Relaxed structures: InSb3S6

One point defect at a time was put into InSb3S6: In vacancy; Sb-on-In antisite; Sb vacancy (site 1 of 2). The perfect cell has 40 atoms. Its lattice was held, and the atoms relaxed.

InSb3S6 (Cmc21), relaxed in rVV10:
{"group": "Cmc2_1", "cell": {"a": 11.344, "b": 13.89, "c": 6.768}, "sites": [["In", "4a", 0, 0.2127, 0.9996], ["S", "4a", 0, 0.0479, 0.8331], ["S", "4a", 0, 0.2213, 0.3623], ["S", "8b", 0.1598, 0.4683, 0.3183], ["S", "8b", 0.1753, 0.2736, 0.8069], ["Sb", "4a", 0, 0.3877, 0.5337], ["Sb", "8b", 0.1871, 0.1143, 0.6091]]}

A neutral In vacancy in InSb3S6 (Cmc21), 40-atom cell, relaxed in rVV10:
39
Lattice="5.6721 -6.9451 6.7684 5.6721 6.9451 6.7684 -5.6721 6.9451 6.7684" pbc="T T T"
In 0.027 2.83 3.389
S -0.042 0.639 4.688
S 2.039 3.639 4.707
S -1.912 3.871 4.666
S 3.631 -2.992 5.063
Sb 1.824 1.801 6.45
Sb 5.314 -1.673 6.479
Sb 0.067 5.29 6.53
In 5.609 4.101 6.797
S 5.792 -4.03 7.68
S -0.026 3.041 7.741
S 5.828 6.333 7.938
S 1.858 6.405 7.94
S -1.752 6.53 7.887
S 3.681 3.098 8.089
S 4.095 -0.729 8.457
Sb -3.529 5.462 9.291
Sb 2.053 -1.824 9.692
Sb 3.253 5.197 9.666
Sb 5.834 1.619 9.91
Sb 0.044 8.351 10.013
S 2.324 7.623 10.843
S 1.304 4.018 10.936
S 3.673 0.55 11.063
S 5.646 3.864 11.116
S -0.082 10.763 11.096
S 7.576 0.475 11.301
S -0.03 0.731 11.276
S -1.226 7.386 11.993
Sb 1.96 1.935 12.272
Sb 9.436 1.604 12.798
Sb 3.59 8.542 12.873
In 5.759 3.911 13.578
S 1.895 6.51 14.2
S 3.636 3.139 14.725
S 5.622 6.242 14.666
S 1.986 10.151 14.865
S 7.629 3.036 14.995
Sb 3.48 5.402 15.867

A neutral Sb-on-In antisite in InSb3S6 (Cmc21), 40-atom cell, relaxed in rVV10:
40
Lattice="5.6721 -6.9451 6.7684 5.6721 6.9451 6.7684 -5.6721 6.9451 6.7684" pbc="T T T"
Sb 2.195 -1.624 2.713
In 0 3.002 3.34
S 0 0.742 4.528
S 3.827 0.463 4.625
S -1.987 3.879 4.625
S 1.987 3.879 4.625
Sb 2.054 1.703 6.054
Sb 0 5.525 6.363
In 5.672 4.064 6.791
S 0 3.31 7.52
S 5.672 -3.885 7.663
S -1.888 6.53 7.895
S 1.888 6.53 7.895
S 3.887 -0.447 7.962
S 3.693 3.151 8.078
S 5.672 6.251 8.141
Sb 2.161 -1.535 9.417
Sb 3.477 5.321 9.482
Sb 5.672 1.59 9.901
Sb 0 8.499 9.994
Sb 0 2.346 10.112
S 5.672 3.893 11.099
S 0 10.822 11.101
S 3.759 0.485 11.261
S 7.585 0.485 11.261
S -1.817 3.604 11.345
S 1.817 3.604 11.345
S 1.845 7.408 11.394
S 0 0.312 11.811
Sb 3.619 8.648 12.822
Sb 2.197 1.498 12.985
Sb 9.147 1.498 12.985
Sb 0 5.364 13.227
In 5.672 4.101 13.55
S 5.672 6.4 14.668
S 1.785 6.498 14.73
S 3.697 3.213 14.824
S 7.647 3.213 14.824
S 1.979 10.096 14.846
Sb 3.512 5.41 16.186
